Relaxed structures: In3GaAl2N6

One point defect at a time was put into In3GaAl2N6: In vacancy (site 1 of 3); Ga-on-In antisite (site 1 of 3); O interstitial. The perfect cell has 36 atoms. Its lattice was held, and the atoms relaxed.

In3GaAl2N6 (Cm), relaxed in PBE (VASP):
{"group": "Cm", "cell": {"a": 12.383, "b": 3.347, "c": 8.028, "beta": 105.12}, "sites": [["Al", "2a", 0.2279, 0, 0.4494], ["Al", "2a", 0.3866, 0.5, 0.7638], ["Ga", "2a", 0.4422, 0.5, 0.3988], ["In", "2a", 0.0533, 0.5, 0.1185], ["In", "2a", 0.1101, 0.5, 0.7103], ["In", "2a", 0.2847, 0, 0.0573], ["N", "2a", 0.0003, 0, 0.6462], ["N", "2a", 0.0757, 0, 0.2979], ["N", "2a", 0.1796, 0.5, 0.9829], ["N", "2a", 0.2476, 0.5, 0.5826], ["N", "2a", 0.3498, 0, 0.336], ["N", "2a", 0.402, 0, 0.8962]]}

A neutral In vacancy (site 1 of 3) in In3GaAl2N6 (Cm), 36-atom cell, spin-polarized, relaxed in PBE (VASP):
35
Lattice="6.1916 -5.0208 -0.0388 6.1916 5.0208 -0.0388 -2.046 0 7.763" pbc="T T T"
In 9.589 -1.67 0.355
In 3.385 0 0.433
In 9.589 1.67 0.355
In 6.608 0 0.836
In 6.595 -3.344 0.89
In 6.595 3.344 0.89
N 6.526 -1.659 2.261
N 0.325 0 2.311
N 6.526 1.659 2.261
N 3.666 -3.329 2.577
N 3.633 0 2.581
N 3.666 3.329 2.577
Ga 10.849 0 3.039
Ga 4.692 -1.621 3.061
Ga 4.692 1.621 3.061
Al 8.096 -1.687 3.423
Al 8.096 1.687 3.423
Al 1.888 0 3.481
N 8.257 0 4.369
N 1.858 -1.673 4.507
N 1.858 1.673 4.507
N 4.8 -1.728 4.957
N -1.284 0 5.038
N 4.8 1.728 4.957
In 6.111 -3.286 5.486
In 6.111 3.286 5.486
Al 3.196 -1.658 5.915
Al 9.435 0 5.887
Al 3.196 1.658 5.915
N 3.147 -3.341 6.933
N 3.114 0 6.932
N 3.147 3.341 6.933
N 0.201 -1.672 7.63
N 6.411 0 7.619
N 0.201 1.672 7.63

A neutral Ga-on-In antisite (site 1 of 3) in In3GaAl2N6 (Cm), 36-atom cell, relaxed in PBE (VASP):
36
Lattice="6.1916 -5.0208 -0.0388 6.1916 5.0208 -0.0388 -2.046 0 7.763" pbc="T T T"
In 9.588 -1.661 0.362
In 3.411 0 0.426
In 9.588 1.661 0.362
In 6.641 0 0.834
In 6.606 -3.349 0.878
In 6.606 3.349 0.878
N 6.523 -1.664 2.25
N 6.523 1.664 2.25
N 0.325 0 2.313
N 3.631 -3.35 2.592
N 3.642 0 2.584
N 3.631 3.35 2.592
Ga 10.851 0 3.025
Ga 4.675 -1.651 3.075
Ga 4.675 1.651 3.075
Al 8.064 -1.665 3.455
Al 1.904 0 3.476
Al 8.064 1.665 3.455
N 1.886 -1.672 4.511
N 7.935 0 4.535
N 1.886 1.672 4.511
N 11.046 0 4.946
N 4.959 -1.56 5.007
N 4.959 1.56 5.007
In 6.097 -3.328 5.474
Ga 6.084 0 5.467
In 6.097 3.328 5.474
Al 3.257 -1.65 5.898
Al 9.377 0 5.866
Al 3.257 1.65 5.898
N 3.154 -3.335 6.919
N 3.14 0 6.934
N 3.154 3.335 6.919
N 6.399 0 7.414
N 0.213 -1.672 7.622
N 0.213 1.672 7.622

A neutral O interstitial in In3GaAl2N6 (Cm), 36-atom cell, relaxed in PBE (VASP):
37
Lattice="6.1916 -5.0208 -0.0388 6.1916 5.0208 -0.0388 -2.046 0 7.763" pbc="T T T"
In 9.593 -1.661 0.348
In 3.381 -0.001 0.41
In 9.459 1.749 0.507
In 6.585 -0.011 0.88
In 6.531 3.363 0.858
In 6.692 -3.3 1.033
N 0.323 -0.025 2.326
N 6.53 1.673 2.268
N 6.52 -1.615 2.351
N 3.642 -3.368 2.647
N 3.631 -0.029 2.572
N 3.635 3.316 2.56
Ga 10.852 -0.031 2.999
Ga 4.664 1.644 3.041
Ga 4.655 -1.68 3.083
Al 8.088 -1.703 3.436
Al 1.886 -0.04 3.466
Al 8.096 1.643 3.461
N 1.88 -1.702 4.516
N 8.072 -0.048 4.471
N 1.848 1.627 4.49
N 4.883 4.944 4.941
N 4.867 -1.699 4.996
N 4.873 1.617 4.952
In 6.064 -3.399 5.479
In 6.117 -0.035 5.481
In 6.113 3.283 5.462
Al 9.442 -0.329 5.755
Al 3.226 -1.577 5.893
Al 3.215 1.579 5.87
N 3.124 0.013 6.941
N 3.113 3.145 6.897
O 9.379 0.7 7.188
N 3.093 -2.787 7.331
N 0.117 -1.622 7.608
N 6.396 0.029 7.593
N 0.182 1.68 7.624
